Monoclinic RbLiZnO2 from first principles

The starting structure is a calculated one from the Open Quantum Materials Database.

r2SCAN: meta-GGA DFT, gave the structure
HSE06: hybrid DFT, at the r2SCAN geometry
PBEsol: plane-wave DFT, relaxed for itself

Computing times, on virtual CPUs of a shared AMD EPYC server
Method | k-points | One run
r2SCAN | 8×8×4 | 88 s on 1 CPU
PBEsol | 8×8×4 | 44 s on 1 CPU
r2SCAN (second run) | 8×8×4 | 38 s on 1 CPU
HSE06 | 5×5×2 | 40 s on 1 CPU
PBE0 | 5×5×2 | 47 s on 1 CPU
One run is the wall time to compute the 10-atom cell from scratch, at fixed geometry with those k-points, plus any analysis of its bands, orbitals and charges, which differs between methods.

The crystal is monoclinic (C2/m). Its primitive cell in JSON:
{"lattice_angstrom": [[5.4216, -1.6898, 0.0144], [5.4216, 1.6898, 0.0144], [-3.9205, 0.0, 7.4301]], "species": ["Li", "Li", "O", "O", "O", "O", "Zn", "Zn", "Rb", "Rb"], "fractional": [[0.3393, 0.3393, 0.5502], [0.6607, 0.6607, 0.4498], [0.158, 0.158, 0.5559], [0.842, 0.842, 0.4441], [0.4715, 0.4715, 0.2103], [0.5285, 0.5285, 0.7897], [0.0375, 0.0375, 0.6738], [0.9625, 0.9625, 0.3262], [0.1669, 0.1669, 0.1318], [0.8331, 0.8331, 0.8682]]}

At 0 K, r2SCAN finds no imaginary vibration at the zone centre.

Property | r2SCAN | HSE06 | PBEsol
Band gap (eV) | 2.82 | 3.86 | 2.23
Formation energy (eV/atom) | −1.685 | n/a | −1.555
Volume per atom (Å³) | 13.63 | n/a | 13.48
Mean static permittivity | 9.6 | n/a | 10.6
Bulk modulus (GPa) | n/a | n/a | 61

In r2SCAN the gap is direct; the valence edge is mainly O p; the conduction edge is mainly Rb s and O s.